Relaxed structures: Mg2Cd3Te5

One point defect at a time was put into Mg2Cd3Te5: Mg vacancy (site 2 of 2); Te vacancy (site 2 of 5). The perfect cell has 30 atoms. Its lattice was held, and the atoms relaxed.

A neutral Mg vacancy (site 2 of 2) in Mg2Cd3Te5 (Cm), 30-atom cell, relaxed in r2SCAN (VASP):
29
Lattice="7.6461 -6.9249 -0.0037 -7.6461 -6.9249 0.0037 5.5656 0 -9.8089" pbc="T T T"
Cd 5.475 -9.233 -9.766
Cd 5.587 -4.551 -9.746
Cd 5.587 -0.066 -9.746
Te 6.273 -11.548 -8.29
Te 6.273 -6.919 -8.29
Te 6.491 -2.308 -8.299
Mg 9.051 -6.875 -7.805
Mg 1.405 -4.667 -7.802
Te 2.079 -11.432 -6.504
Te 2.079 -7.035 -6.504
Te 2.132 -2.308 -6.434
Mg 4.918 -2.308 -5.963
Mg 4.789 -11.544 -5.887
Mg 4.789 -6.922 -5.887
Te 5.538 -9.233 -4.456
Te -2.107 -6.94 -4.439
Te 5.54 -4.601 -4.443
Cd 0.728 -11.534 -4.049
Cd 0.728 -6.932 -4.049
Cd 0.71 -2.308 -3.956
Te 1.395 -13.834 -2.459
Te 1.395 -4.632 -2.459
Te 1.333 -9.233 -2.446
Cd 4.153 -9.233 -1.969
Cd -3.44 -7.005 -1.911
Cd 4.206 -4.536 -1.915
Te 4.855 -6.921 -0.465
Te -2.791 -4.621 -0.461
Te -2.906 -9.233 -0.257

A neutral Mg vacancy (site 2 of 2) in Mg2Cd3Te5 (Cm), 30-atom cell, relaxed in PBEsol (VASP):
29
Lattice="7.5922 -6.8769 -0.0043 -7.5922 -6.8769 0.0043 5.5271 0 -9.7364" pbc="T T T"
Cd 5.415 -9.169 -9.701
Cd 5.556 -4.507 -9.679
Cd 5.556 -0.078 -9.679
Te 6.534 -2.292 -8.266
Te 6.213 -11.469 -8.244
Te 6.213 -6.869 -8.244
Mg 8.986 -6.803 -7.732
Mg 1.394 -4.659 -7.728
Te 2.024 -11.261 -6.491
Te 2.024 -7.077 -6.491
Te 2.122 -2.292 -6.376
Mg 4.916 -2.292 -5.948
Mg 4.725 -11.467 -5.84
Mg 4.725 -6.872 -5.84
Te 5.511 -9.169 -4.407
Te -2.084 -6.895 -4.388
Te 5.508 -4.567 -4.392
Cd 0.731 -11.454 -4.027
Cd 0.731 -6.884 -4.027
Cd 0.717 -2.292 -3.915
Te 1.398 -13.73 -2.444
Te 1.317 -9.169 -2.427
Te 1.398 -4.608 -2.444
Cd 4.113 -9.169 -1.95
Cd -3.411 -6.963 -1.88
Cd 4.182 -4.498 -1.884
Te 4.832 -6.875 -0.463
Te -2.76 -4.587 -0.459
Te -2.918 -9.169 -0.208

A neutral Te vacancy (site 2 of 5) in Mg2Cd3Te5 (Cm), 30-atom cell, relaxed in r2SCAN (VASP):
29
Lattice="7.6461 -6.9249 -0.0037 -7.6461 -6.9249 0.0037 5.5656 0 -9.8089" pbc="T T T"
Cd 5.554 -4.617 -9.783
Te 6.269 -6.938 -8.275
Te 6.269 -2.295 -8.275
Te 6.183 -11.542 -8.206
Mg 1.347 -9.205 -7.762
Mg 8.993 -6.953 -7.766
Mg 1.333 -4.617 -7.772
Te 2.084 -6.936 -6.34
Te 2.084 -2.297 -6.34
Mg 4.853 -6.872 -5.83
Mg 4.853 -2.361 -5.83
Mg 4.851 -11.542 -5.732
Cd 1.294 -11.542 -5.026
Te 5.765 -4.617 -4.481
Te 5.473 -9.207 -4.372
Te -2.173 -6.951 -4.368
Cd 0.664 -6.977 -3.83
Cd 0.664 -2.256 -3.83
Te 1.325 -13.663 -2.588
Te 1.325 -9.42 -2.588
Te 1.417 -4.617 -2.434
Cd 4.275 -4.617 -2.056
Cd 4.042 -9.196 -1.87
Cd -3.604 -6.962 -1.866
Te -2.807 -9.281 -0.365
Te 4.839 -6.877 -0.369
Te -2.836 -4.617 -0.397
Cd 0.045 -13.82 -0.059
Cd 0.045 -9.263 -0.059

A neutral Te vacancy (site 2 of 5) in Mg2Cd3Te5 (Cm), 30-atom cell, relaxed in PBEsol (VASP):
29
Lattice="7.5922 -6.8769 -0.0043 -7.5922 -6.8769 0.0043 5.5271 0 -9.7364" pbc="T T T"
Cd 5.521 -4.585 -9.725
Te 6.235 -6.892 -8.246
Te 6.235 -2.277 -8.246
Te 6.098 -11.462 -8.14
Mg 1.362 -9.236 -7.651
Mg 8.954 -6.811 -7.655
Mg 1.302 -4.585 -7.723
Te 2.065 -6.902 -6.296
Te 2.065 -2.267 -6.296
Mg 4.83 -6.828 -5.797
Mg 4.83 -2.341 -5.797
Mg 4.664 -11.462 -5.692
Cd 1.249 -11.462 -4.883
Te 5.774 -4.585 -4.441
Te 5.442 -9.154 -4.336
Te -2.15 -6.892 -4.332
Cd 0.664 -6.917 -3.816
Cd 0.664 -2.252 -3.816
Te 1.323 -13.568 -2.585
Te 1.323 -9.355 -2.585
Te 1.43 -4.585 -2.425
Cd 4.266 -4.585 -2.033
Cd 4.026 -9.131 -1.862
Cd -3.567 -6.915 -1.858
Te -2.782 -9.215 -0.368
Te 4.81 -6.831 -0.372
Te -2.81 -4.585 -0.411
Cd 0.043 -13.711 -0.066
Cd 0.043 -9.212 -0.066
